Relaxed structures: SnGeN2

In SnGeN2, one Sn atom in 8 was replaced by Al or In. All runs used one cell of 32 atoms, in which the atoms and the lattice relaxed.

SnGeN2 (Ima2), relaxed in r2SCAN (VASP):
{"group": "Ima2", "cell": {"a": 5.663, "b": 7.735, "c": 5.092}, "sites": [["Ge", "4b", 0.25, 0.1317, 0.2528], ["N", "4a", 0, 0, 0.405], ["N", "4b", 0.25, 0.1453, 0.8943], ["Sn", "4b", 0.25, 0.6186, 0.198]]}

Al substituting for Sn in SnGeN2 (Ima2), 1 in 8, spin-polarized, relaxed in r2SCAN (VASP):
32
Lattice="-5.632 0.0123 5.0831 -5.632 -0.0123 -5.0831 0 -7.7278 5.0644" pbc="T T T"
Sn -4.224 -0.817 -1.469
Ge -7.009 -2.826 -1.226
N -7.114 -1.117 -0.528
N -5.587 -3.791 -0.398
Al -4.224 -3.349 0.889
Sn -7.056 -4.763 1.037
Sn -9.856 -2.899 0.967
Ge -4.224 -6.693 1.246
Ge -7.121 -0.994 1.287
Ge -1.327 -0.994 1.287
N -9.856 -4.937 2.008
N -4.224 -4.93 1.971
N -7.081 -2.712 2.03
N -1.367 -2.712 2.03
N -5.624 -0.024 1.991
N -2.824 -0.024 1.991
N -5.631 -7.677 2.075
Sn -4.224 -1.406 2.916
Sn -7.224 -6.85 3.591
Sn -1.224 -6.85 3.591
Ge -9.856 -4.862 3.834
Ge -4.224 -4.845 3.799
Ge -7.071 -2.814 3.857
N -9.856 -6.569 4.514
N -4.224 -6.539 4.542
N -5.647 -3.847 4.584
N -2.801 -3.847 4.584
N -6.966 -1.104 4.556
N -8.493 -3.779 4.686
Sn -7.024 -4.751 6.12
Ge -4.224 -6.65 6.355
N -8.449 -7.665 7.158

In substituting for Sn in SnGeN2 (Ima2), 1 in 8, relaxed in r2SCAN (VASP):
32
Lattice="-5.6552 -0.013 5.0759 -5.6552 0.013 -5.0759 0 -7.7498 5.0955" pbc="T T T"
N -5.652 -0.012 -3.008
Sn -4.241 -0.899 -1.486
Ge -7.077 -2.853 -1.256
N -7.1 -1.121 -0.552
N -5.67 -3.851 -0.486
Sn -7.029 -4.786 0.999
Sn -9.897 -2.98 1.029
In -4.241 -2.939 1.094
Ge -4.241 -6.74 1.301
Ge -7.073 -1.022 1.275
Ge -1.41 -1.022 1.275
N -9.897 -4.984 2.029
N -4.241 -5.029 2.027
N -7.032 -2.745 1.991
N -1.451 -2.745 1.991
N -8.486 -0.025 2.068
Sn -4.241 -0.959 3.492
Sn -7.082 -6.82 3.553
Sn -1.401 -6.82 3.553
Ge -4.241 -4.909 3.835
Ge -7.061 -2.866 3.82
Ge -9.897 -4.872 3.858
N -7.038 -1.134 4.524
N -9.897 -6.624 4.551
N -4.241 -6.625 4.569
N -8.468 -3.864 4.59
N -5.65 -3.881 4.613
N -2.832 -3.881 4.613
Sn -7.109 -4.799 6.075
Ge -4.241 -6.712 6.388
N -5.657 -7.746 7.142
N -2.826 -7.746 7.142

In substituting for Sn in SnGeN2 (Ima2), 1 in 8, relaxed in PBEsol (VASP):
32
Lattice="-5.6202 -0.0121 5.0737 -5.6202 0.0121 -5.0737 0 -7.7112 5.0921" pbc="T T T"
N -5.617 -0.013 -3.007
Sn -4.215 -0.92 -1.479
Ge -7.034 -2.839 -1.26
N -7.054 -1.105 -0.559
N -5.633 -3.831 -0.484
Sn -6.989 -4.781 1.009
Sn -9.835 -2.943 1.038
In -4.215 -2.916 1.096
Ge -4.215 -6.708 1.296
Ge -7.027 -1.015 1.27
Ge -1.403 -1.015 1.27
N -9.835 -4.953 2.017
N -4.215 -4.994 2.017
N -6.992 -2.74 1.982
N -1.439 -2.74 1.982
N -8.433 -0.025 2.067
Sn -4.215 -0.965 3.512
Sn -7.034 -6.766 3.559
Sn -1.396 -6.766 3.559
Ge -4.215 -4.881 3.83
Ge -9.835 -4.847 3.849
Ge -7.017 -2.851 3.814
N -9.835 -6.599 4.54
N -6.996 -1.117 4.514
N -4.215 -6.602 4.556
N -5.616 -3.859 4.612
N -2.815 -3.859 4.612
N -8.417 -3.844 4.59
Sn -7.062 -4.793 6.082
Ge -4.215 -6.684 6.379
N -5.621 -7.708 7.142
N -2.809 -7.708 7.142
